Relaxed structures: Hf2TaC3

The Hf and Ta atoms of Hf2TaC3 were arranged in different patterns on the sites that they share. All patterns used one cell of 12 atoms with 6 of these sites, and the atoms and the lattice relaxed.

Hf2TaC3 (C2/m), C2/m order with 50% unlike pairs, relaxed in r2SCAN (VASP):
{"group": "C2/m", "cell": {"a": 16.791, "b": 3.234, "c": 5.594, "beta": 109.38}, "sites": [["C", "2b", 0, 0.5, 0], ["C", "2c", 0, 0, 0.5], ["C", "4i", 0.164, 0.5, 0.4919], ["C", "4i", 0.1651, 0, 0.0045], ["Hf", "4i", 0.083, 0.5, 0.7509], ["Hf", "4i", 0.2489, 0, 0.748], ["Ta", "4i", 0.0823, 0, 0.2484]]}

Hf2TaC3 (C2/m), C2/m order with 50% unlike pairs, relaxed in PBEsol (GPAW):
{"group": "C2/m", "cell": {"a": 16.727, "b": 3.22, "c": 5.571, "beta": 109.39}, "sites": [["C", "2b", 0, 0.5, 0], ["C", "2c", 0, 0, 0.5], ["C", "4i", 0.1636, 0.5, 0.491], ["C", "4i", 0.165, 0, 0.0049], ["Hf", "4i", 0.083, 0.5, 0.751], ["Hf", "4i", 0.2488, 0, 0.7479], ["Ta", "4i", 0.0823, 0, 0.2485]]}

Hf2TaC3 (C2/m), C2/m order with 44% unlike pairs, relaxed in r2SCAN (VASP):
{"group": "C2/m", "cell": {"a": 16.794, "b": 3.231, "c": 5.6, "beta": 109.41}, "sites": [["C", "4i", 0.0851, 0, 0.7472], ["C", "4i", 0.0859, 0.5, 0.2565], ["C", "4i", 0.2491, 0.5, 0.7404], ["Hf", "2a", 0, 0, 0], ["Hf", "2d", 0, 0.5, 0.5], ["Hf", "4i", 0.1679, 0.5, 0.0023], ["Ta", "4i", 0.1665, 0, 0.5003]]}

Hf2TaC3 (C2/m), C2/m order with 44% unlike pairs, relaxed in PBEsol (GPAW):
{"group": "C2/m", "cell": {"a": 16.726, "b": 3.217, "c": 5.579, "beta": 109.42}, "sites": [["C", "4i", 0.0852, 0, 0.7471], ["C", "4i", 0.0862, 0.5, 0.2571], ["C", "4i", 0.2489, 0.5, 0.7393], ["Hf", "2a", 0, 0, 0], ["Hf", "2d", 0, 0.5, 0.5], ["Hf", "4i", 0.168, 0.5, 0.0025], ["Ta", "4i", 0.1666, 0, 0.5003]]}

Hf2TaC3 (C2/m), relaxed in r2SCAN (VASP):
{"group": "C2/m", "cell": {"a": 5.596, "b": 3.231, "c": 7.931, "beta": 90.02}, "sites": [["C", "2b", 0, 0.5, 0], ["C", "4i", 0.1666, 0, 0.6592], ["Hf", "4i", 0.1666, 0, 0.1685], ["Ta", "2d", 0, 0.5, 0.5]]}

Hf2TaC3 (C2/m), relaxed in PBEsol (GPAW):
{"group": "C2/m", "cell": {"a": 5.574, "b": 3.218, "c": 7.898, "beta": 90.02}, "sites": [["C", "2b", 0, 0.5, 0], ["C", "4i", 0.1666, 0, 0.6584], ["Hf", "4i", 0.1666, 0, 0.1688], ["Ta", "2d", 0, 0.5, 0.5]]}
